Relaxed structures: CaMgGe

In CaMgGe, every Mg atom was replaced by Be or Sr. Each began in the structure of CaMgGe, and the atoms and the lattice relaxed within its symmetry.

CaMgGe (F-43m), relaxed in r2SCAN (VASP):
{"group": "F-43m", "cell": {"a": 6.759}, "sites": [["Ca", "4a", 0, 0, 0], ["Ge", "4c", 0.25, 0.25, 0.25], ["Mg", "4b", 0, 0, 0.5]]}

CaMgGe (F-43m), relaxed in BLYP+D3 (SIESTA):
{"group": "F-43m", "cell": {"a": 6.718}, "sites": [["Ca", "4a", 0, 0, 0], ["Ge", "4c", 0.25, 0.25, 0.25], ["Mg", "4b", 0, 0, 0.5]]}

CaBeGe (F-43m), unstable to distortion according to a learned potential, relaxed in PBEsol (Quantum ESPRESSO):
{"group": "F-43m", "cell": {"a": 6.245}, "sites": [["Be", "4b", 0, 0, 0.5], ["Ca", "4a", 0, 0, 0], ["Ge", "4c", 0.25, 0.25, 0.25]]}

CaSrGe (F-43m), relaxed in PBEsol (Quantum ESPRESSO):
{"group": "F-43m", "cell": {"a": 7.349}, "sites": [["Ca", "4a", 0, 0, 0], ["Ge", "4c", 0.25, 0.25, 0.25], ["Sr", "4b", 0, 0, 0.5]]}

CaSrGe (F-43m), relaxed in BLYP+D3 (SIESTA):
{"group": "F-43m", "cell": {"a": 7.352}, "sites": [["Ca", "4a", 0, 0, 0], ["Ge", "4c", 0.25, 0.25, 0.25], ["Sr", "4b", 0, 0, 0.5]]}
